Tetragonal LiAuIn2Se4 from first principles

This crystal was modelled from LiAgIn2Te4 (I-4; itself made from AgInTe2 by substitution) by replacing Te by Se, then replacing Ag by Au.

Method
We optimised the atoms and lattice with plane-wave PBEsol in Quantum ESPRESSO, keeping the symmetry. We then ran the hybrid HSE06@PBE (GPAW) and r2SCAN (GPAW) on the result. For comparison we relaxed it with the machine-learned potential MACE-MPA-0+D3(BJ).

Computing times, on virtual CPUs of a shared server
Method | k-points | One run
PBEsol (Quantum ESPRESSO) | 6×6×6 | not given
r2SCAN (GPAW) | 6×6×6 | 5.9 min on 4 CPUs
HSE06@PBE (GPAW) | 4×4×4 | 5.7 min on 4 CPUs
MACE-MPA-0+D3(BJ) | n/a | under 1 s on 1 CPU
One run is the wall time to compute the 8-atom cell from scratch, at fixed geometry with those k-points, plus any analysis of its bands, orbitals and charges, which differs between methods.

Structure
The crystal is tetragonal, I-4 (No. 82), with a = 5.984 Å, c = 11.771 Å. Its sites are Li 2a (0, 0, 0); Au 2d (1/2, 0, 1/4); In 2b (0, 0, 1/2), 2c (0, 1/2, 1/4); Se 8g (0.257, 0.254, 0.3772). Li has 4 Se at 2.52 Å; In has 4 Se at 2.60 Å; Au has 4 Se at 2.58 Å.

Properties
Property | PBEsol | HSE06@PBE | MACE-MPA-0+D3(BJ) | r2SCAN
Band gap (eV) | 0.29 | 1.05 | n/a | 0.72
Formation energy (eV/atom) | −0.543 | n/a | −0.575 | n/a
Volume per atom (Å³) | 26.35 | n/a | 26.30 | n/a

The PBEsol gap is so narrow that the bands may be crossed or inverted.

Stability
At 0 K, MACE-MPA-0+D3(BJ) finds a vibration that is very soft or unstable.